Relaxed structures from a DFT study of C on O's site in GeO2 (P3121)

They can include metastable forms and reference structures, such as a clean host or a free molecule. Learned potentials proposed many of the starting structures, and made any amorphous part.

A periodic cell (1 C, 24 Ge and 47 O atoms, charge -2), relaxed in DD-RSH-CAM:
72
Lattice="-4.9875 -8.6387 0 -9.9751 0 0 0 0 -11.3487" pbc="T T T"
O -4.07 -4.718 -10.832
O -6.724 -0.465 -10.818
O -1.62 -0.545 -10.702
O -9.045 -4.823 -10.577
Ge -7.738 -5.967 -10.408
O -13.636 -7.333 -10.087
O -11.221 -3.167 -10.117
O -6.094 -2.998 -10.06
O -8.568 -7.454 -10.016
Ge -12.7 -8.629 -9.503
Ge -5.212 -4.408 -9.533
Ge -10.207 -4.36 -9.431
Ge -2.667 -0.119 -9.399
C -6.435 -5.695 -9.138
O -11.249 -5.609 -8.894
O -3.719 -1.392 -8.949
O -8.734 -1.255 -8.934
O -11.747 -8.199 -8.131
O -4.256 -3.943 -8.138
O -6.779 -8.361 -7.966
O -9.439 -3.763 -8.009
Ge -6.223 -6.725 -7.657
Ge -11.169 -6.686 -7.565
Ge -3.696 -2.435 -7.584
Ge -8.741 -2.276 -7.547
O -4.59 -6.902 -7.071
O -9.549 -6.865 -7.042
O -7.153 -2.566 -6.979
O -2.119 -2.588 -6.927
O -4.626 -1.76 -6.301
O -7.013 -6.186 -6.181
O -12.077 -6.102 -6.235
O -9.623 -1.606 -6.237
Ge -8.638 -6.286 -5.696
Ge -3.732 -6.304 -5.726
Ge -6.209 -1.951 -5.688
Ge -1.227 -1.907 -5.621
O -9.232 -4.77 -5.154
O -4.28 -4.775 -5.161
O -6.79 -0.438 -5.144
O -1.811 -0.429 -5.008
O -13.785 -7.37 -4.381
O -8.821 -7.375 -4.388
O -11.192 -3.041 -4.329
O -6.236 -3.024 -4.345
Ge -12.737 -8.591 -3.786
Ge -10.21 -4.349 -3.791
Ge -5.228 -4.306 -3.807
Ge -7.788 -8.534 -3.683
O -6.216 -5.581 -3.255
O -8.72 -1.273 -3.263
O -11.205 -5.608 -3.239
O -3.737 -1.262 -3.248
O -11.8 -8.152 -2.453
O -9.187 -3.847 -2.502
O -4.231 -3.828 -2.491
O -6.723 -8.11 -2.408
Ge -10.879 -6.75 -1.913
Ge -8.58 -2.359 -1.94
Ge -3.616 -2.332 -1.921
Ge -6.167 -6.584 -1.847
O -9.306 -7.085 -1.602
O -6.963 -2.528 -1.395
O -1.995 -2.537 -1.405
O -4.537 -6.839 -1.345
O -11.893 -6.099 -0.625
O -6.983 -5.771 -0.61
O -9.464 -1.807 -0.568
O -4.469 -1.715 -0.578
Ge -13.499 -6.238 -0.08
Ge -11.076 -2.021 -0.032
Ge -6.074 -1.94 -0.038

A periodic cell (1 C, 24 Ge and 47 O atoms, charge +4), relaxed in DD-RSH-CAM:
72
Lattice="-4.9875 -8.6387 0 -9.9751 0 0 0 0 -11.3487" pbc="T T T"
Ge -11.094 -2.065 -11.257
Ge -8.745 -6.413 -11.173
O -4.218 -3.957 -11.04
O -6.955 0 -11.014
O -9.235 -4.873 -10.651
O -1.724 -0.539 -10.746
O -6.127 -2.184 -9.993
O -8.738 -7.537 -9.853
O -11.237 -3.126 -9.921
O -14.057 -7.141 -9.686
Ge -4.712 -3.044 -9.708
Ge -7.066 -0.782 -9.474
C -5.036 -6.653 -9.398
Ge -2.711 -0.168 -9.418
Ge -10.259 -4.423 -9.348
O -3.626 -1.671 -8.998
O -11.257 -5.752 -8.939
O -8.545 -1.462 -8.947
O -11.463 -8.475 -8.185
O -4.456 -3.815 -8.187
O -9.328 -3.957 -7.978
O -1.848 -0.017 -7.943
Ge -11.149 -6.871 -7.65
Ge -8.617 -2.467 -7.545
Ge -3.645 -2.534 -7.357
O -9.563 -6.985 -7.007
O -7.041 -2.651 -6.879
O -2.078 -2.829 -6.818
Ge -6.252 -7.752 -6.631
O -4.606 -7.389 -6.617
O -12.11 -6.249 -6.359
O -9.556 -1.691 -6.314
O -4.542 -1.629 -6.243
O -7.079 -6.376 -6.1
Ge -8.751 -6.339 -5.668
Ge -13.6 -6.414 -5.579
Ge -11.052 -2.098 -5.642
Ge -6.132 -1.92 -5.632
O -1.655 -0.388 -5.297
O -9.182 -4.77 -5.154
O -4.259 -4.867 -5.12
O -6.754 -0.438 -5.027
O -8.821 -7.435 -4.313
O -11.093 -3.004 -4.207
O -6.003 -2.896 -4.214
O -13.538 -7.217 -4.045
Ge -7.671 -8.589 -3.854
Ge -10.116 -4.364 -3.78
Ge -5.244 -4.355 -3.82
Ge -7.77 -0.052 -3.718
O -3.412 -1.456 -3.5
O -11.068 -5.737 -3.357
O -6.369 -5.46 -3.194
O -8.856 -1.262 -3.228
O -6.646 -8.134 -2.568
O -9.178 -3.949 -2.408
O -4.173 -3.891 -2.355
O -11.721 -8.249 -2.266
Ge -3.571 -2.203 -1.979
Ge -6.286 -6.593 -1.89
Ge -11.184 -6.537 -1.859
Ge -8.698 -2.388 -1.912
O -7.026 -2.294 -1.509
O -4.678 -6.441 -1.29
O -2.14 -2.641 -1.193
O -9.793 -7.053 -1.045
O -4.597 -1.267 -0.972
Ge -6.269 -0.872 -0.961
Ge -3.796 -5.04 -0.939
O -12.166 -5.573 -0.844
O -7.215 -6.203 -0.532
O -9.533 -1.838 -0.534

A periodic cell (24 Ge and 48 O atoms), relaxed in HSE06:
72
Lattice="-4.9875 -8.6387 0 -9.9751 0 0 0 0 -11.3487" pbc="T T T"
Ge -13.584 -6.276 -11.34
Ge -8.604 -6.284 -11.346
Ge -11.091 -1.96 -11.344
Ge -6.103 -1.957 -11.339
O -9.227 -4.754 -10.809
O -4.231 -4.743 -10.816
O -6.721 -0.421 -10.817
O -1.702 -0.418 -10.801
O -8.74 -7.364 -9.987
O -13.721 -7.344 -9.97
O -11.264 -3.05 -9.996
O -6.25 -3.028 -9.973
Ge -10.234 -4.338 -9.454
Ge -5.23 -4.332 -9.45
Ge -7.716 -0.012 -9.449
Ge -2.724 -0.015 -9.448
O -11.256 -5.641 -8.93
O -6.257 -5.634 -8.935
O -8.743 -1.316 -8.944
O -3.748 -1.324 -8.945
O -11.72 -8.241 -8.069
O -6.745 -8.227 -8.063
O -9.267 -3.901 -8.07
O -4.249 -3.914 -8.072
Ge -11.11 -6.699 -7.553
Ge -6.118 -6.69 -7.557
Ge -8.636 -2.369 -7.56
Ge -3.634 -2.372 -7.56
O -9.462 -6.906 -7.049
O -4.475 -6.916 -7.046
O -7.005 -2.621 -7.022
O -2.002 -2.605 -7.02
O -11.958 -6.056 -6.175
O -6.968 -6.039 -6.182
O -9.489 -1.685 -6.204
O -4.508 -1.706 -6.211
Ge -8.612 -6.261 -5.673
Ge -3.628 -6.272 -5.667
Ge -6.138 -1.95 -5.67
Ge -1.143 -1.938 -5.66
O -9.22 -4.719 -5.154
O -4.232 -4.728 -5.148
O -6.739 -0.409 -5.143
O -1.755 -0.403 -5.133
O -13.755 -7.338 -4.298
O -8.762 -7.324 -4.301
O -11.233 -3.007 -4.29
O -6.249 -3.01 -4.293
Ge -12.719 -8.63 -3.774
Ge -7.736 -8.619 -3.767
Ge -10.207 -4.308 -3.778
Ge -5.22 -4.308 -3.776
O -11.228 -5.612 -3.258
O -6.242 -5.61 -3.253
O -8.742 -1.306 -3.256
O -3.771 -1.284 -3.25
O -11.741 -8.211 -2.397
O -6.749 -8.201 -2.394
O -9.212 -3.907 -2.406
O -4.224 -3.895 -2.409
Ge -11.098 -6.68 -1.889
Ge -6.109 -6.672 -1.88
Ge -8.593 -2.371 -1.884
Ge -3.615 -2.356 -1.887
O -9.455 -6.927 -1.376
O -4.47 -6.917 -1.363
O -6.95 -2.595 -1.373
O -1.967 -2.569 -1.387
O -11.944 -6.034 -0.509
O -6.964 -6.021 -0.507
O -9.445 -1.74 -0.502
O -4.46 -1.725 -0.501

A periodic cell (24 Ge and 48 O atoms), relaxed in DD-RSH-CAM:
72
Lattice="-4.9875 -8.6387 0 -9.9751 0 0 0 0 -11.3487" pbc="T T T"
Ge -13.585 -6.298 -11.345
Ge -6.108 -1.98 -11.342
O -9.22 -4.813 -10.773
O -4.222 -4.799 -10.786
O -6.714 -0.478 -10.786
O -1.691 -0.478 -10.766
O -13.675 -7.379 -10.01
O -8.693 -7.402 -10.032
O -11.229 -3.095 -10.045
O -6.205 -3.064 -10.012
Ge -10.219 -4.347 -9.457
Ge -5.207 -4.34 -9.455
Ge -7.696 -0.021 -9.453
Ge -2.702 -0.024 -9.451
O -11.214 -5.629 -8.904
O -6.214 -5.613 -8.908
O -8.702 -1.3 -8.919
O -3.708 -1.305 -8.918
O -11.723 -8.2 -8.101
O -6.746 -8.18 -8.099
O -9.281 -3.853 -8.103
O -4.245 -3.871 -8.11
Ge -11.123 -6.69 -7.554
Ge -6.13 -6.676 -7.56
Ge -8.655 -2.354 -7.563
Ge -3.648 -2.359 -7.564
O -9.509 -6.893 -7.016
O -4.522 -6.896 -7.013
O -7.061 -2.607 -6.987
O -2.055 -2.584 -6.98
O -4.564 -1.731 -6.255
O -12.005 -6.08 -6.213
O -7.016 -6.062 -6.222
O -9.542 -1.701 -6.246
Ge -8.626 -6.279 -5.677
Ge -3.641 -6.29 -5.67
Ge -6.157 -1.969 -5.675
Ge -1.158 -1.951 -5.661
O -9.227 -4.769 -5.132
O -4.235 -4.778 -5.122
O -6.746 -0.46 -5.119
O -1.76 -0.449 -5.101
O -13.712 -7.361 -4.329
O -8.719 -7.341 -4.33
O -11.185 -3.023 -4.32
O -6.208 -3.034 -4.327
Ge -12.699 -8.628 -3.776
Ge -7.719 -8.613 -3.766
Ge -10.185 -4.305 -3.783
Ge -5.2 -4.306 -3.781
O -11.185 -5.578 -3.223
O -6.198 -5.581 -3.22
O -8.699 -1.275 -3.221
O -3.735 -1.248 -3.216
O -4.217 -3.843 -2.451
O -11.73 -8.162 -2.439
O -6.745 -8.15 -2.428
O -9.199 -3.86 -2.447
Ge -11.098 -6.666 -1.894
Ge -6.112 -6.655 -1.882
Ge -8.597 -2.356 -1.889
Ge -3.623 -2.337 -1.893
O -9.484 -6.902 -1.357
O -2.005 -2.541 -1.366
O -4.504 -6.893 -1.338
O -6.987 -2.574 -1.347
O -11.975 -6.066 -0.54
O -6.997 -6.049 -0.537
O -9.483 -1.775 -0.535
O -4.497 -1.755 -0.533
Ge -8.605 -6.305 -0.002
Ge -11.097 -1.985 -0.001
